Monoclinic Si4N4SeS from first principles

Si4N4SeS was modelled from Si2N2Se (Cmc21) by replacing 50% of the Se by S in an ordered pattern.

VASP relaxed the cell in PBEsol, with PBE PAW potentials (N, Si, S, Se), a 520 eV cutoff, Gaussian smearing of 0.02 eV. That geometry also served for G0W0@PBE (VASP) and TASK (GPAW). A copy was also relaxed with the machine-learned potential SevenNet-0.

Computing times, on virtual CPUs of a shared server
Method | k-points | One run
PBEsol (VASP) | 5×5×5 | not given
TASK (GPAW) | 5×5×5 | 6.7 min on 2 CPUs
r2SCANh (VASP) | 3×3×3 | not given
G0W0@PBE (VASP) | 2×2×2 | not given
SevenNet-0 | n/a | under 1 s on 1 CPU
One run is the wall time to compute the 10-atom cell from scratch, at fixed geometry with those k-points, plus any analysis of its bands, orbitals and charges, which differs between methods.

The G0W0@PBE gap is rough, as its k-mesh is coarse. The formation energy's elemental references include the S8 molecule.

The crystal is monoclinic (Cm). Its primitive cell in fractional coordinates:
a, b, c = 5.94, 5.94, 4.87 Å; α, β, γ = 89.92°, 90.08°, 55.73°
N 0.3984 0.1532 0.2549
N 0.8468 0.6016 0.2549
N 0.5812 0.8502 0.7553
N 0.1498 0.4188 0.7553
Si 0.4564 0.1677 0.9086
Si 0.8323 0.5436 0.9086
Si 0.5332 0.8332 0.4072
Si 0.1668 0.4668 0.4072
S 0.2357 0.7643 0.2677
Se 0.7996 0.2004 0.7678

Property | Method and value
Band gap (eV) | PBEsol gives 3.14, G0W0@PBE gives 4.80, TASK gives 4.45
Formation energy (eV/atom) | PBEsol gives −0.974, SevenNet-0 gives −0.879
Volume per atom (Å³) | PBEsol gives 14.20, SevenNet-0 gives 14.60
Mean static permittivity | PBEsol gives 8.8
Bulk modulus (GPa) | PBEsol gives 107, SevenNet-0 gives 94
Harmonic-mean electron mass (m_e) | PBEsol gives 0.845, TASK gives 0.817
Long-wavelength refractive index | PBEsol gives 2.28
Shear modulus (GPa) | PBEsol gives 68, SevenNet-0 gives 53

In PBEsol the gap is indirect; the valence edge is mainly Se p and S p.

At 0 K, PBEsol finds no imaginary vibration at the zone centre.